Relaxed structures: NbW3Mo2

Films of NbW3Mo2 were cut with (110) or (101) faces. Each has the bulk's composition, and bare surfaces. Indices refer to the conventional cell of the ordered crystal (P4/mmm). The in-plane lattice was held at the bulk's, and all atoms relaxed.

NbW3Mo2 (P4/mmm), relaxed in PBEsol:
{"group": "P4/mmm", "cell": {"a": 3.161, "c": 9.5}, "sites": [["Mo", "2h", 0.5, 0.5, 0.3295], ["Nb", "1b", 0, 0, 0.5], ["W", "1c", 0.5, 0.5, 0], ["W", "2g", 0, 0, 0.1662]]}

The (110) surface of NbW3Mo2 (P4/mmm), 8.9 Å film, relaxed in r2SCAN:
24
Lattice="9.5612 0 0 0 4.4969 0 0 0 19.7038" pbc="T T F"
Mo 3.107 0 6.518
Mo 6.454 0 6.518
Nb 4.781 2.248 6.467
W 0 0 6.575
W 1.566 2.248 6.612
W 7.996 2.248 6.612
W 1.597 0 8.724
Nb 4.781 0 8.697
W 7.964 0 8.724
W 0 2.248 8.742
Mo 3.161 2.248 8.718
Mo 6.4 2.248 8.718
W 0 0 10.962
Mo 3.161 0 10.986
Mo 6.4 0 10.986
W 1.597 2.248 10.979
Nb 4.781 2.248 11.007
W 7.964 2.248 10.979
W 1.566 0 13.092
W 7.996 0 13.092
W 0 2.248 13.129
Nb 4.781 0 13.236
Mo 3.107 2.248 13.186
Mo 6.454 2.248 13.186

The (110) surface of NbW3Mo2 (P4/mmm), 8.9 Å film, relaxed in PBEsol:
24
Lattice="9.5004 0 0 0 4.4703 0 0 0 19.7038" pbc="T T F"
Mo 3.092 0 6.546
Mo 6.409 0 6.546
Nb 4.75 2.235 6.49
W 0 0 6.586
W 1.559 2.235 6.624
W 7.941 2.235 6.624
W 1.59 0 8.732
Nb 4.75 0 8.705
W 7.91 0 8.732
W 0 2.235 8.749
Mo 3.15 2.235 8.727
Mo 6.351 2.235 8.727
W 0 0 10.955
Mo 3.15 0 10.977
Mo 6.351 0 10.977
W 1.59 2.235 10.971
Nb 4.75 2.235 10.999
W 7.91 2.235 10.971
W 1.559 0 13.079
W 7.941 0 13.079
W 0 2.235 13.118
Nb 4.75 0 13.214
Mo 3.092 2.235 13.158
Mo 6.409 2.235 13.158

The (101) surface of NbW3Mo2 (P4/mmm), 12.0 Å film, relaxed in r2SCAN:
24
Lattice="10.0761 0 0 0 3.1798 0 0 0 23.998" pbc="T T F"
W 1.353 0 6.706
Mo 6.589 1.59 6.652
Nb 4.623 0 7.381
W 9.567 1.59 7.514
Mo 2.494 1.59 8.41
W 7.546 0 8.498
W 0.481 0 9.52
Mo 5.57 1.59 9.496
Nb 3.526 0 10.466
W 8.557 1.59 10.513
W 6.551 0 11.495
Mo 1.49 1.59 11.48
W 9.59 0 12.503
Mo 4.575 1.59 12.518
Nb 2.539 0 13.532
W 7.584 1.59 13.485
W 5.584 0 14.478
Mo 0.495 1.59 14.502
W 8.595 0 15.5
Mo 3.571 1.59 15.588
W 6.574 1.59 16.484
Nb 1.442 0 16.617
W 4.712 0 17.292
Mo 9.552 1.59 17.347

The (101) surface of NbW3Mo2 (P4/mmm), 12.0 Å film, relaxed in PBEsol:
24
Lattice="10.0124 0 0 0 3.161 0 0 0 23.998" pbc="T T F"
W 1.358 0 6.734
Mo 6.545 1.58 6.688
Nb 4.585 0 7.411
W 9.502 1.58 7.529
Mo 2.489 1.58 8.44
W 7.499 0 8.523
W 0.483 0 9.528
Mo 5.528 1.58 9.508
Nb 3.503 0 10.477
W 8.503 1.58 10.52
W 6.505 0 11.501
Mo 1.487 1.58 11.486
W 9.534 0 12.497
Mo 4.54 1.58 12.512
Nb 2.523 0 13.521
W 7.536 1.58 13.478
W 5.543 0 14.47
Mo 0.499 1.58 14.49
W 8.54 0 15.475
Mo 3.538 1.58 15.558
W 6.537 1.58 16.469
Nb 1.442 0 16.587
W 4.668 0 17.264
Mo 9.494 1.58 17.31
